Crystal record: TiPd6Ge3Si3 (P3m1)

TiPd6Ge3Si3 was built from TiCo6Ge3Si3 (P3m1; itself made from TiCo6Ge6 by substitution) by replacing Co by Pd.

How was it computed?
The DFT code relaxed the cell in PBE, with the DFT code's soft PAW datasets, plane waves to 420 eV, Gaussian smearing of 0.1 eV. A copy was also relaxed with the machine-learned potential MACE-MPA-0.

Computing times, on virtual CPUs of a shared Intel Xeon (Granite Rapids) server
Method | k-points | One run
PBE | 8×8×4 | 82 s on 8 CPUs
r2SCAN | 8×8×4 | 5 min on 2 CPUs
MACE-MPA-0 | n/a | under 1 s on 1 CPU
One run is the wall time to compute the 13-atom cell from scratch, at fixed geometry with those k-points, plus any analysis of its bands, orbitals and charges, which differs between methods.

A machine-learned potential finds that this structure, once disturbed, distorts and gains at least 88 meV per atom. The density of states is a broadened average over interpolated bands, and can be 20% or more from the value at the Fermi level itself. Bulk TiPd6Ge3Si3 was computed with parallel spins. At its relaxed geometry under PBE, the lower of two antiparallel starts ends about 20 meV per magnetic atom lower, so the moment, gap and stability given are not the ground state's.

Where are the atoms?
data_TiPd6Ge3Si3
_symmetry_space_group_name_H-M 'P3m1'
_symmetry_Int_Tables_number 156
_cell_length_a 5.516
_cell_length_b 5.516
_cell_length_c 7.847
_cell_angle_alpha 90
_cell_angle_beta 90
_cell_angle_gamma 120
loop_
_atom_site_label
_atom_site_fract_x
_atom_site_fract_y
_atom_site_fract_z
Si1 0.6667 0.3333 0.0009
Si2 0.6667 0.3333 0.5015
Si3 0 0 0.3307
Ti1 0 0 0.0001
Pd1 0.5021 0.0043 0.7518
Pd2 0.5021 0.0043 0.2512
Ge1 0.3333 0.6667 0.001
Ge2 0.3333 0.6667 0.5015
Ge3 0 0 0.6552

What is known of its stability?
At 0 K, MACE-MPA-0 finds it unstable, with imaginary vibration at the zone centre (down to 106i cm⁻¹).

What does the calculation predict?
Formation energy (eV/atom): PBE gives −0.341, MACE-MPA-0 gives −0.321
Spin moment per atom (μB): PBE gives 0.07
Volume per atom (Å³): PBE gives 15.91, MACE-MPA-0 gives 15.93
Density of states within 0.4 eV of E_F (states/eV per atom): PBE gives 0.54

It has no band gap in PBE, and the states at the Fermi level are mainly Ti d and Pd d.